Crystal record: Ge3PbC4 (Pm)

Ge3PbC4 was built from Ge3SiC4 (Pm; itself made from C by substitution) by replacing Si by Pb.

How was it computed?
Structure relaxed by r2SCAN in the program VASP. Also run on that structure: the hybrid HSE06 (VASP). Relaxed separately: PBEsol (VASP) and the machine-learned potential MACE-MPA-0.

Computing times, on virtual CPUs of a shared Intel Xeon server
Method | k-points | One run
r2SCAN (VASP) | 8×14×6 | not given
r2SCAN (GPAW) | 8×14×6 | 6.3 min on 8 CPUs
PBEsol (VASP) | 8×14×6 | not given
v2-sregTM (VASP) | 8×14×6 | not given
HSE06 (VASP) | 8×12×6 | not given
MACE-MPA-0 | n/a | under 1 s on 1 CPU
One run is the wall time to compute the 8-atom cell from scratch, at fixed geometry with those k-points, plus any analysis of its bands, orbitals and charges, which differs between methods. HSE06 (VASP) takes its exact exchange from every second k-point along each axis.

An atom moved by 1.0 Å as the cell relaxed, so its bonds may not be those that it was built with. The cell's proportions changed by 28% as it relaxed. A machine-learned potential finds that this structure, once disturbed, distorts and gains at least 132 meV per atom. The formation energy's elemental references include diamond-cubic C. HSE06 tends to make a metal's bands too wide and its moments too large, so a GGA is often nearer to measurement. The density of states is a broadened average over interpolated bands, and can be 20% or more from the value at the Fermi level itself.

Where are the atoms?
The crystal is monoclinic (Pm). Its primitive cell in POSCAR format:
Ge3PbC4
1.0
4.7277 0 -0.3385
0 2.8856 0
-0.5882 0 8.9559
C Pb Ge
4 1 3
Direct
0.4317 0.5 0.3403
0.2721 0 0.3401
0.6938 0.5 0.4755
0.6047 0.5 0.6217
0.0647 0 0.9425
0.5684 0.5 0.1273
0.9744 0 0.4625
0.3902 0 0.6902

What does the calculation predict?
Property | Method and value
Formation energy (eV/atom) | r2SCAN gives 0.912, PBEsol gives 0.879, MACE-MPA-0 gives 0.752
Volume per atom (Å³) | r2SCAN gives 15.20, PBEsol gives 14.64, MACE-MPA-0 gives 15.58
Density of states at E_F (states/eV per atom) | r2SCAN gives 0.26, HSE06 gives 0.16, PBEsol gives 0.26

It has no band gap in r2SCAN, and the states at the Fermi level are mainly Ge p and C p. It has none in HSE06 either.

What is known of its stability?
At 0 K, MACE-MPA-0 finds a vibration that is very soft or unstable. In r2SCAN it is unstable against its elements.